Crystal record: Cu5InAl4 (P4/mmm)

Cu5InAl4 was derived from Rh5InAl4 (P4/mmm) by replacing Rh by Cu.

How was it computed?
We optimised the atoms and lattice with plane-wave r2SCAN in our DFT code, keeping the symmetry. For comparison we relaxed it with the hybrid HSE06 (our DFT code), PBEsol (our DFT code) and the machine-learned potential MACE-MPA-0.

Computing times, on virtual CPUs of a shared AMD EPYC server
Method | k-points | One run
r2SCAN (our DFT code) | 11×11×2 | 39 s on 1 CPU
r2SCAN (VASP) | 11×11×2 | not given
PBEsol (our DFT code) | 11×11×2 | 26 s on 1 CPU
TM (VASP) | 11×11×2 | not given
r2SCAN+SOC (our DFT code) | 11×11×2 | 50 s on 2 CPUs
HSE06 (our DFT code) | 10×10×2 | 44 s on 4 CPUs
MACE-MPA-0 | n/a | under 1 s on 1 CPU
One run is the wall time to compute the 10-atom cell from scratch, at fixed geometry with those k-points, plus any analysis of its bands, orbitals and charges, which differs between methods.

A machine-learned potential finds that this structure, once disturbed, distorts and gains at least 37 meV per atom. HSE06 tends to make a metal's bands too wide and its moments too large, so a GGA is often nearer to measurement. The density of states is a broadened average over interpolated bands, and can be 20% or more from the value at the Fermi level itself.

Where are the atoms?
Tetragonal, P4/mmm (No. 123), with a = 2.927 Å, c = 16.127 Å
Al 2h (1/2, 1/2, 0.0940), 2h (1/2, 1/2, 0.2823)
Cu 1a (0, 0, 0), 2g (0, 0, 0.1866), 2g (0, 0, 0.3746)
In 1d (1/2, 1/2, 1/2)

What does the calculation predict?
Property | r2SCAN | HSE06 | PBEsol | MACE-MPA-0
Formation energy (eV/atom) | −0.107 | −0.108 | −0.102 | −0.098
Volume per atom (Å³) | 13.81 | 14.28 | 13.74 | 14.17
Density of states at E_F (states/eV per atom) | 0.26 | 0.23 | 0.28 | n/a
Highest phonon at Γ (cm⁻¹) | n/a | n/a | 307 | 327

It has no band gap in r2SCAN. It has none in HSE06 either.

What is known of its stability?
At 0 K, PBEsol finds it unstable against strain, though HSE06 finds no imaginary vibration at the zone centre.